Crystal record: GePbMg2O4 (Pmm2)

GePbMg2O4 was modelled from CdSnZn2O4 (Pmm2; itself made from SnO by substitution) by replacing Zn by Mg, then replacing Sn by Pb, then replacing Cd by Ge.

We optimised the atoms and lattice with plane-wave r2SCAN+rVV10 in VASP, keeping the symmetry. We then ran the hybrid HSE06 (VASP) and revTPSS (VASP) on the result. For comparison we relaxed it with rev-vdW-DF2 (VASP).

Computing times, on virtual CPUs of a shared Intel Xeon server
Method | k-points | One run
r2SCAN+rVV10 (VASP) | 7×7×10 | 3.3 min on 8 CPUs
rev-vdW-DF2 (VASP) | 7×7×10 | 2.3 min on 2 CPUs
revTPSS (VASP) | 7×7×10 | 4.9 min on 2 CPUs
HLE17 (VASP) | 7×7×10 | 19 min on 2 CPUs
HSE06 (VASP) | 4×4×6 | 16 min on 16 CPUs
One run is the wall time to compute the 8-atom cell from scratch, at fixed geometry with those k-points, plus any analysis of its bands, orbitals and charges, which differs between methods.

A machine-learned potential finds that this structure, once disturbed, distorts and gains at least 87 meV per atom. Spin-orbit coupling is left out of the properties listed below, though the crystal holds Pb.

Orthorhombic, Pmm2 (No. 25), with a = 5.431 Å, b = 5.455 Å, c = 4.391 Å
O 4i (0.252, 0.257, 0.985)
Mg 1b (0, 1/2, 0.079), 1a (0, 0, 0.900)
Ge 1d (1/2, 1/2, 0.798)
Pb 1c (1/2, 0, 0.281)

Mg has 4 O at 1.95 to 2.00 Å; Ge has 4 O at 2.06 Å; Pb has 4 O at 2.34 Å.

Property | r2SCAN+rVV10 | HSE06 | rev-vdW-DF2 | revTPSS
Band gap (eV) | 0.11 | 0.71 | 0.22 | 0.00
Formation energy (eV/atom) | −1.835 | n/a | −1.801 | n/a
Volume per atom (Å³) | 16.26 | n/a | 16.87 | n/a

The r2SCAN+rVV10 gap is so narrow that the bands may be crossed or inverted. HLE17 in the program VASP disagrees on the band gap, giving 1.40 eV. TASK in the program GPAW has no result, as it didn't converge within the allowed steps.